Relaxed structures: Ni3Ge

Films of Ni3Ge were cut with (001) or (100) faces. Each has the bulk's composition, and bare surfaces. The in-plane lattice was held at the bulk's, and all atoms relaxed.

Ni3Ge (Pmmn), relaxed in r2SCAN:
{"group": "Pmmn", "origin": 2, "cell": {"a": 4.065, "b": 5.072, "c": 4.278}, "sites": [["Ge", "2b", 0.25, 0.75, 0.1847], ["Ni", "2a", 0.25, 0.25, 0.1798], ["Ni", "4e", 0.25, 0.5009, 0.6792]]}

Ni3Ge (Pmmn), relaxed in PBEsol:
{"group": "Pmmn", "origin": 2, "cell": {"a": 4.051, "b": 5.054, "c": 4.279}, "sites": [["Ge", "2b", 0.25, 0.75, 0.1821], ["Ni", "2a", 0.25, 0.25, 0.1787], ["Ni", "4e", 0.25, 0.5009, 0.6771]]}

The (001) surface of Ni3Ge (Pmmn), 8.6 Å film, relaxed in r2SCAN:
16
Lattice="4.0651 0 0 0 5.0713 0 0 0 20.0261" pbc="T T F"
Ge 2.033 0 6.57
Ni 2.033 2.536 6.585
Ni 0 1.274 7.088
Ni 0 3.797 7.088
Ni 2.033 1.263 8.651
Ni 2.033 3.808 8.651
Ni 0 0 9.239
Ge 0 2.536 9.21
Ge 2.033 0 10.816
Ni 2.033 2.536 10.787
Ni 0 1.273 11.375
Ni 0 3.799 11.375
Ni 2.033 1.261 12.938
Ni 2.033 3.81 12.938
Ni 0 0 13.441
Ge 0 2.536 13.456

The (001) surface of Ni3Ge (Pmmn), 8.6 Å film, relaxed in PBEsol:
16
Lattice="4.0511 0 0 0 5.0538 0 0 0 20.0261" pbc="T T F"
Ge 2.026 0 6.564
Ni 2.026 2.527 6.577
Ni 0 1.272 7.091
Ni 0 3.782 7.091
Ni 2.026 1.259 8.645
Ni 2.026 3.795 8.645
Ni 0 0 9.241
Ge 0 2.527 9.22
Ge 2.026 0 10.806
Ni 2.026 2.527 10.785
Ni 0 1.268 11.381
Ni 0 3.786 11.381
Ni 2.026 1.255 12.935
Ni 2.026 3.799 12.935
Ni 0 0 13.449
Ge 0 2.527 13.462

The (100) surface of Ni3Ge (Pmmn), 8.1 Å film, relaxed in r2SCAN:
16
Lattice="5.0713 0 0 0 4.2783 0 0 0 19.0774" pbc="T T F"
Ge 0 0.924 6.422
Ni 2.536 0.934 6.431
Ni 1.276 3.089 6.556
Ni 3.795 3.089 6.556
Ni 1.269 1.414 8.463
Ni 3.802 1.414 8.463
Ni 0 3.54 8.599
Ge 2.536 3.513 8.565
Ni 2.536 0.738 10.478
Ge 0 0.766 10.513
Ni 1.266 2.865 10.615
Ni 3.805 2.865 10.615
Ni 1.26 1.19 12.521
Ni 3.812 1.19 12.521
Ni 0 3.345 12.646
Ge 2.536 3.354 12.656

The (100) surface of Ni3Ge (Pmmn), 8.1 Å film, relaxed in PBEsol:
16
Lattice="5.0538 0 0 0 4.2794 0 0 0 19.0774" pbc="T T F"
Ge 0 0.822 6.454
Ni 2.527 0.828 6.473
Ni 1.273 2.982 6.549
Ni 3.78 2.982 6.549
Ni 1.265 1.406 8.49
Ni 3.789 1.406 8.49
Ni 0 3.528 8.573
Ge 2.527 3.517 8.553
Ge 0 0.762 10.525
Ni 2.527 0.751 10.505
Ni 1.262 2.874 10.587
Ni 3.792 2.874 10.587
Ni 1.254 1.297 12.529
Ni 3.8 1.297 12.529
Ni 0 3.452 12.604
Ge 2.527 3.458 12.624
